Relaxed structures: Au2Al

In Au2Al, one Al atom in 9 was replaced by Mn, Sb or Pt. All runs used one cell of 27 atoms, in which the atoms and the lattice relaxed.

Au2Al (I4/mmm), relaxed in PBEsol:
{"group": "I4/mmm", "cell": {"a": 3.324, "c": 8.762}, "sites": [["Al", "2a", 0, 0, 0], ["Au", "4e", 0, 0, 0.3434]]}

Au2Al (I4/mmm), relaxed in HSEsol:
{"group": "I4/mmm", "cell": {"a": 3.305, "c": 8.772}, "sites": [["Al", "2a", 0, 0, 0], ["Au", "4e", 0, 0, 0.3437]]}

Mn substituting for Al in Au2Al (I4/mmm), 1 in 9, spin-polarized, relaxed in PBEsol:
{"group": "I4/mmm", "cell": {"a": 9.936, "c": 8.815}, "sites": [["Al", "8h", 0.166, 0.166, 0.5], ["Al", "8i", 0, 0.329, 0], ["Au", "4e", 0, 0, 0.3427], ["Au", "16m", 0.1675, 0.1675, 0.1572], ["Au", "16n", 0, 0.3345, 0.3445], ["Mn", "2a", 0, 0, 0]]}

Mn substituting for Al in Au2Al (I4/mmm), 1 in 9, spin-polarized, relaxed in HSEsol:
{"group": "I4/mmm", "cell": {"a": 9.891, "c": 8.851}, "sites": [["Al", "8h", 0.1655, 0.1655, 0.5], ["Al", "8i", 0, 0.3296, 0], ["Au", "4e", 0, 0, 0.3429], ["Au", "16m", 0.1688, 0.1688, 0.1566], ["Au", "16n", 0, 0.3342, 0.3449], ["Mn", "2a", 0, 0, 0]]}

Mn substituting for Al in Au2Al (I4/mmm), 1 in 9, spin-polarized, relaxed in HSE06:
{"group": "I4/mmm", "cell": {"a": 9.967, "c": 8.954}, "sites": [["Al", "8h", 0.1654, 0.1654, 0.5], ["Al", "8i", 0, 0.3294, 0], ["Au", "4e", 0, 0, 0.3432], ["Au", "16m", 0.1692, 0.1692, 0.156], ["Au", "16n", 0, 0.3342, 0.3455], ["Mn", "2a", 0, 0, 0]]}

Sb substituting for Al in Au2Al (I4/mmm), 1 in 9, relaxed in PBEsol:
{"group": "I4/mmm", "cell": {"a": 10.227, "c": 8.579}, "sites": [["Al", "8h", 0.1652, 0.1652, 0.5], ["Al", "8i", 0, 0.3389, 0], ["Au", "4e", 0, 0, 0.3417], ["Au", "16m", 0.1721, 0.1721, 0.1601], ["Au", "16n", 0, 0.3321, 0.3397], ["Sb", "2a", 0, 0, 0]]}

Sb substituting for Al in Au2Al (I4/mmm), 1 in 9, relaxed in HSEsol:
{"group": "I4/mmm", "cell": {"a": 10.134, "c": 8.641}, "sites": [["Al", "8h", 0.1651, 0.1651, 0.5], ["Al", "8i", 0, 0.3396, 0], ["Au", "4e", 0, 0, 0.3419], ["Au", "16m", 0.1724, 0.1724, 0.1588], ["Au", "16n", 0, 0.3319, 0.3407], ["Sb", "2a", 0, 0, 0]]}

Sb substituting for Al in Au2Al (I4/mmm), 1 in 9, relaxed in HSE06:
{"group": "I4/mmm", "cell": {"a": 10.214, "c": 8.744}, "sites": [["Al", "8h", 0.1649, 0.1649, 0.5], ["Al", "8i", 0, 0.3395, 0], ["Au", "4e", 0, 0, 0.3425], ["Au", "16m", 0.1728, 0.1728, 0.1581], ["Au", "16n", 0, 0.3318, 0.3414], ["Sb", "2a", 0, 0, 0]]}

Pt substituting for Al in Au2Al (I4/mmm), 1 in 9, relaxed in PBEsol:
{"group": "I4/mmm", "cell": {"a": 9.85, "c": 8.997}, "sites": [["Al", "8h", 0.1644, 0.1644, 0.5], ["Al", "8i", 0, 0.3259, 0], ["Au", "4e", 0, 0, 0.3426], ["Au", "16m", 0.171, 0.171, 0.1576], ["Au", "16n", 0, 0.3359, 0.347], ["Pt", "2a", 0, 0, 0]]}

Pt substituting for Al in Au2Al (I4/mmm), 1 in 9, relaxed in HSEsol:
{"group": "I4/mmm", "cell": {"a": 9.752, "c": 9.09}, "sites": [["Al", "8h", 0.164, 0.164, 0.5], ["Al", "8i", 0, 0.3238, 0], ["Au", "4e", 0, 0, 0.3436], ["Au", "16m", 0.1712, 0.1712, 0.1575], ["Au", "16n", 0, 0.3368, 0.3483], ["Pt", "2a", 0, 0, 0]]}

Pt substituting for Al in Au2Al (I4/mmm), 1 in 9, relaxed in HSE06:
{"group": "I4/mmm", "cell": {"a": 9.809, "c": 9.223}, "sites": [["Al", "8h", 0.164, 0.164, 0.5], ["Al", "8i", 0, 0.3226, 0], ["Au", "4e", 0, 0, 0.3443], ["Au", "16m", 0.1716, 0.1716, 0.1571], ["Au", "16n", 0, 0.3372, 0.3493], ["Pt", "2a", 0, 0, 0]]}
